Relaxed structures: BaPbO3

Biaxial strain was applied to BaPbO3 in the (001) plane. Positive strain is tensile. The atoms and the rest of the lattice relaxed, so that the only stress is the imposed one.

BaPbO3 (Imma), +0.8% biaxial strain in the (001) plane, relaxed in PBE (VASP):
{"group": "Imma", "cell": {"a": 6.182, "b": 8.747, "c": 6.183}, "sites": [["Ba", "4e", 0, 0.25, 0.0083], ["O", "4e", 0, 0.25, 0.5696], ["O", "8g", 0.25, 0.0414, 0.25], ["Pb", "4b", 0, 0, 0.5]]}

BaPbO3 (Imma), +1.6% biaxial strain in the (001) plane, relaxed in PBE (VASP):
{"group": "Imma", "cell": {"a": 6.231, "b": 8.817, "c": 6.149}, "sites": [["Ba", "4e", 0, 0.25, 0.0096], ["O", "4e", 0, 0.25, 0.5682], ["O", "8g", 0.25, 0.0417, 0.25], ["Pb", "4b", 0, 0, 0.5]]}

BaPbO3 (Imma), +2.4% biaxial strain in the (001) plane, relaxed in PBE (VASP):
{"group": "Imma", "cell": {"a": 6.28, "b": 8.886, "c": 6.115}, "sites": [["Ba", "4e", 0, 0.25, 0.011], ["O", "4e", 0, 0.25, 0.5671], ["O", "8g", 0.25, 0.0422, 0.25], ["Pb", "4b", 0, 0, 0.5]]}

BaPbO3 (Imma), +2.4% biaxial strain in the (001) plane, other dimensions held, relaxed in PBE (VASP):
{"group": "Imma", "cell": {"a": 6.28, "b": 8.886, "c": 6.218}, "sites": [["Ba", "4e", 0, 0.25, 0.0105], ["O", "4e", 0, 0.25, 0.5696], ["O", "8g", 0.25, 0.0426, 0.25], ["Pb", "4b", 0, 0, 0.5]]}
